Crystal record: HfSnSSe3 (P3m1)

HfSnSSe3 was modelled from TiSnSSe3 (P3m1; itself made from SnSe2 by substitution) by replacing Ti by Hf.

Method
The geometry is from PBE+D3(BJ) (VASP, 450 eV cutoff) under symmetry constraints. Single-point runs followed with r2SCAN+rVV10 (VASP). Values from the machine-learned potential SevenNet-l3i5+D3(BJ) follow a separate relaxation.

Computing times, on virtual CPUs of a shared server
Method | k-points | One run
PBE+D3(BJ) (VASP) | 12×12×3 | 5.2 min on 1 CPU
r2SCAN+rVV10 (VASP) | 12×12×3 | 9.1 min on 2 CPUs
SevenNet-l3i5+D3(BJ) | n/a | under 1 s on 1 CPU
One run is the wall time to compute the 6-atom cell from scratch, at fixed geometry with those k-points, plus any analysis of its bands, orbitals and charges, which differs between methods.

The formation energy's elemental references include the S8 molecule. In PBE+D3(BJ), the valence edge lies off the points of symmetry and was only roughly located, which at times puts the hole mass 10% or more off.

Properties
Property | Method and value
Band gap (eV) | PBE+D3(BJ) gives 0.48, r2SCAN+rVV10 gives 0.77
Formation energy (eV/atom) | PBE+D3(BJ) gives −0.930, SevenNet-l3i5+D3(BJ) gives −0.939
Volume per atom (Å³) | PBE+D3(BJ) gives 24.38, SevenNet-l3i5+D3(BJ) gives 24.55
Bulk modulus (GPa) | SevenNet-l3i5+D3(BJ) gives 37
Harmonic-mean electron mass (m_e) | PBE+D3(BJ) gives 0.391
Harmonic-mean hole mass (m_e) | PBE+D3(BJ) gives 0.51

In PBE+D3(BJ) the gap is indirect; the valence edge is mainly Se p; the conduction edge is mainly Hf d, Se p and Sn s.

Stability
At 0 K, SevenNet-l3i5+D3(BJ) finds no imaginary vibration in a supercell of 24 atoms.

Structure
data_HfSnSSe3
_symmetry_space_group_name_H-M 'P3m1'
_symmetry_Int_Tables_number 156
_cell_length_a 3.74
_cell_length_b 3.74
_cell_length_c 12.072
_cell_angle_alpha 90
_cell_angle_beta 90
_cell_angle_gamma 120
loop_
_atom_site_label
_atom_site_fract_x
_atom_site_fract_y
_atom_site_fract_z
S1 0.6667 0.3333 0.1207
Hf1 0 0 0.0081
Se1 0.6667 0.3333 0.6331
Se2 0.3333 0.6667 0.8755
Se3 0.3333 0.6667 0.364
Sn1 0 0 0.4986